Relaxed structures: InAl2P3

Biaxial strain was applied to InAl2P3 in the (001) plane. Positive strain is tensile. The atoms and the rest of the lattice relaxed, so that the only stress is the imposed one.

InAl2P3 (I-4m2), relaxed in MS-B86bl (VASP):
{"group": "I-4m2", "cell": {"a": 3.987, "c": 16.967}, "sites": [["Al", "4e", 0, 0, 0.1707], ["In", "2b", 0, 0, 0.5], ["P", "2c", 0, 0.5, 0.25], ["P", "4f", 0, 0.5, 0.5929]]}

InAl2P3 (I-4m2), -1% biaxial strain in the (001) plane, relaxed in r2SCAN (VASP):
{"group": "I-4m2", "cell": {"a": 3.925, "c": 17.03}, "sites": [["Al", "4e", 0, 0, 0.1707], ["In", "2b", 0, 0, 0.5], ["P", "2c", 0, 0.5, 0.25], ["P", "4f", 0, 0.5, 0.5929]]}

InAl2P3 (I-4m2), -1% biaxial strain in the (001) plane, relaxed in PBEsol (Quantum ESPRESSO):
{"group": "I-4m2", "cell": {"a": 3.921, "c": 16.984}, "sites": [["Al", "4e", 0, 0, 0.1706], ["In", "2b", 0, 0, 0.5], ["P", "2c", 0, 0.5, 0.25], ["P", "4f", 0, 0.5, 0.5926]]}

InAl2P3 (I-4m2), -1% biaxial strain in the (001) plane, relaxed in MS-B86bl (VASP):
{"group": "I-4m2", "cell": {"a": 3.947, "c": 17.131}, "sites": [["Al", "4e", 0, 0, 0.1707], ["In", "2b", 0, 0, 0.5], ["P", "2c", 0, 0.5, 0.25], ["P", "4f", 0, 0.5, 0.5928]]}

InAl2P3 (I-4m2), +1% biaxial strain in the (001) plane, relaxed in r2SCAN (VASP):
{"group": "I-4m2", "cell": {"a": 4.004, "c": 16.683}, "sites": [["Al", "4e", 0, 0, 0.1709], ["In", "2b", 0, 0, 0.5], ["P", "2c", 0, 0.5, 0.25], ["P", "4f", 0, 0.5, 0.5931]]}

InAl2P3 (I-4m2), +1% biaxial strain in the (001) plane, relaxed in PBEsol (Quantum ESPRESSO):
{"group": "I-4m2", "cell": {"a": 4.0, "c": 16.618}, "sites": [["Al", "4e", 0, 0, 0.1708], ["In", "2b", 0, 0, 0.5], ["P", "2c", 0, 0.5, 0.25], ["P", "4f", 0, 0.5, 0.5929]]}

InAl2P3 (I-4m2), +1% biaxial strain in the (001) plane, relaxed in MS-B86bl (VASP):
{"group": "I-4m2", "cell": {"a": 4.027, "c": 16.801}, "sites": [["Al", "4e", 0, 0, 0.1708], ["In", "2b", 0, 0, 0.5], ["P", "2c", 0, 0.5, 0.25], ["P", "4f", 0, 0.5, 0.593]]}

InAl2P3 (I-4m2), +2% biaxial strain in the (001) plane, relaxed in r2SCAN (VASP):
{"group": "I-4m2", "cell": {"a": 4.044, "c": 16.503}, "sites": [["Al", "4e", 0, 0, 0.1709], ["In", "2b", 0, 0, 0.5], ["P", "2c", 0, 0.5, 0.25], ["P", "4f", 0, 0.5, 0.5933]]}

InAl2P3 (I-4m2), +2% biaxial strain in the (001) plane, relaxed in PBEsol (Quantum ESPRESSO):
{"group": "I-4m2", "cell": {"a": 4.04, "c": 16.428}, "sites": [["Al", "4e", 0, 0, 0.1709], ["In", "2b", 0, 0, 0.5], ["P", "2c", 0, 0.5, 0.25], ["P", "4f", 0, 0.5, 0.593]]}

InAl2P3 (I-4m2), +2% biaxial strain in the (001) plane, relaxed in MS-B86bl (VASP):
{"group": "I-4m2", "cell": {"a": 4.067, "c": 16.628}, "sites": [["Al", "4e", 0, 0, 0.1709], ["In", "2b", 0, 0, 0.5], ["P", "2c", 0, 0.5, 0.25], ["P", "4f", 0, 0.5, 0.5931]]}

InAl2P3 (I-4m2), +2% biaxial strain in the (001) plane, other dimensions held, relaxed in r2SCAN (VASP):
{"group": "I-4m2", "cell": {"a": 4.044, "c": 16.859}, "sites": [["Al", "4e", 0, 0, 0.1708], ["In", "2b", 0, 0, 0.5], ["P", "2c", 0, 0.5, 0.25], ["P", "4f", 0, 0.5, 0.593]]}

InAl2P3 (I-4m2), +2% biaxial strain in the (001) plane, other dimensions held, relaxed in PBEsol (Quantum ESPRESSO):
{"group": "I-4m2", "cell": {"a": 4.04, "c": 16.803}, "sites": [["Al", "4e", 0, 0, 0.1707], ["In", "2b", 0, 0, 0.5], ["P", "2c", 0, 0.5, 0.25], ["P", "4f", 0, 0.5, 0.5927]]}

InAl2P3 (I-4m2), +2% biaxial strain in the (001) plane, other dimensions held, relaxed in MS-B86bl (VASP):
{"group": "I-4m2", "cell": {"a": 4.067, "c": 16.967}, "sites": [["Al", "4e", 0, 0, 0.1708], ["In", "2b", 0, 0, 0.5], ["P", "2c", 0, 0.5, 0.25], ["P", "4f", 0, 0.5, 0.5929]]}
